Magnetic moments of GdRe4Si6 (I-42m)

The starting structure is that of GdRu4Sn6 (I-42m), with Ru replaced by Re, and Sn replaced by Si.

Method
VASP relaxed the atoms and the lattice in PBE+U, with PBE PAW potentials (Si, Gd, Re), a 520 eV cutoff, Gaussian smearing of 0.1 eV, U = 6 eV on Gd f and 5×5×3 k-points along the computed cell's own vectors. The spins are collinear and spin–orbit coupling is left out, so no moment has an orbital part. An atom's moment is the part within a sphere round it, so the atoms' moments needn't add up to the cell's. In a test, a search of spin orders like the one below ended with antiparallel spins for three in four known antiferromagnets, and with parallel ones for seven in eight ferromagnets.

Computing times, on virtual CPUs of a shared server
Method | k-points | Work | Runs | Total CPU time
PBE+U (VASP) | 5×5×3 | 1 cell of 22 atoms, relaxed | 9 | 10 h
A total includes any relaxation, mostly from another method's geometry, and further runs for band edges, spin states, other properties or references, whose cells and meshes can differ.

The PBE+U formation energy is against the pure elements, each relaxed by the same method, and has no fitted corrections. In a test on known compounds, such values lay typically 0.05 eV per atom from measured enthalpies, and over 0.18 in one case of ten. It doesn't show whether the crystal is stable against other compounds.

Structure
The crystal is tetragonal (I-42m). Its 22-atom cell in JSON:
{"lattice_angstrom": [[3.2441, 3.2441, -4.5573], [-3.2441, 3.2441, 4.5573], [6.4882, 0.0, 9.1147]], "species": ["Si", "Si", "Si", "Si", "Si", "Si", "Si", "Si", "Si", "Si", "Si", "Si", "Gd", "Gd", "Re", "Re", "Re", "Re", "Re", "Re", "Re", "Re"], "fractional": [[0.25, 0.75, 0.25], [0.6913, 0.6807, 0.3087], [0.1807, 0.1913, 0.1913], [0.6228, 0.0053, 0.0053], [0.5053, 0.1228, 0.4947], [0.5, 0.5, 0.0], [0.75, 0.25, 0.75], [0.1913, 0.1807, 0.8087], [0.6807, 0.6913, 0.6913], [0.1228, 0.5053, 0.5053], [0.0053, 0.6228, 0.9947], [0.0, 0.0, 0.5], [0.75, 0.25, 0.25], [0.25, 0.75, 0.75], [0.8714, 0.7978, 0.1286], [0.5368, 0.794, 0.4632], [0.294, 0.0368, 0.0368], [0.2978, 0.3714, 0.3714], [0.3714, 0.2978, 0.6286], [0.0368, 0.294, 0.9632], [0.794, 0.5368, 0.5368], [0.7978, 0.8714, 0.8714]]}

Spin moments in μB, in the same order of atoms:
PBE+U: 0.00 0.00 0.00 0.00 0.00 0.00 0.00 0.00 0.00 0.00 0.00 0.00 6.90 −6.90 −0.01 0.00 0.00 −0.01 0.01 0.00 0.00 0.01

Results
Net spin moment of the 22-atom cell: PBE+U gives 0.00 μB
Formation energy: PBE+U gives −0.106 eV/atom
Volume: PBE+U gives 17.44 Å³ per atom

In PBE+U the state given has antiparallel spins that cancel, and no gap or one of under 0.1 eV. Its spins started with sizes of 7 μB on Gd. The cell was doubled to hold this order. The crystal was first relaxed from a start with parallel spins, and two other patterns of signs were then tried at that geometry. The lower lay 2 meV per atom of Gd below the first state, so it was relaxed in its turn and is the one given. The first had parallel spins, with a net moment of 14.29 μB for this cell. So small a difference leaves the true order open. The relaxation kept the symmetry of the atoms and their starting spins. Any distortions of under 0.02 Å were then averaged out.